Relaxed structures: SiGe

The crystal structure of SiGe was changed from zinc blende to Pmma, P-6m2 or P-3m1. The composition was held, and the atoms and the lattice relaxed within each structure's symmetry.

SiGe (F-43m), relaxed in LAK (VASP):
{"group": "F-43m", "cell": {"a": 5.617}, "sites": [["Ge", "4a", 0, 0, 0], ["Si", "4c", 0.25, 0.25, 0.25]]}

SiGe (Pmma), relaxed in LAK (VASP):
{"group": "Pmma", "cell": {"a": 3.965, "b": 3.975, "c": 5.618}, "sites": [["Ge", "2e", 0.25, 0, 0.1319], ["Si", "2f", 0.25, 0.5, 0.3817]]}

SiGe (P-6m2), relaxed in LDA (GPAW):
{"group": "P-6m2", "cell": {"a": 3.883, "c": 6.406}, "sites": [["Ge", "2i", "2/3", "1/3", 0.1909], ["Si", "2g", 0, 0, 0.3166]]}

SiGe (P-6m2), relaxed in LAK (VASP):
{"group": "P-6m2", "cell": {"a": 3.957, "c": 6.537}, "sites": [["Ge", "2i", "2/3", "1/3", 0.1922], ["Si", "2g", 0, 0, 0.3182]]}

SiGe (P-3m1), relaxed in r2SCAN (VASP):
{"group": "P-3m1", "cell": {"a": 3.907, "c": 6.46}, "sites": [["Ge", "2d", "1/3", "2/3", 0.0679], ["Si", "2d", "1/3", "2/3", 0.4414]]}

SiGe (P-3m1), relaxed in LDA (GPAW):
{"group": "P-3m1", "cell": {"a": 3.88, "c": 6.416}, "sites": [["Ge", "2d", "1/3", "2/3", 0.0677], ["Si", "2d", "1/3", "2/3", 0.4416]]}

SiGe (P-3m1), relaxed in LAK (VASP):
{"group": "P-3m1", "cell": {"a": 3.952, "c": 6.545}, "sites": [["Ge", "2d", "1/3", "2/3", 0.0687], ["Si", "2d", "1/3", "2/3", 0.4423]]}
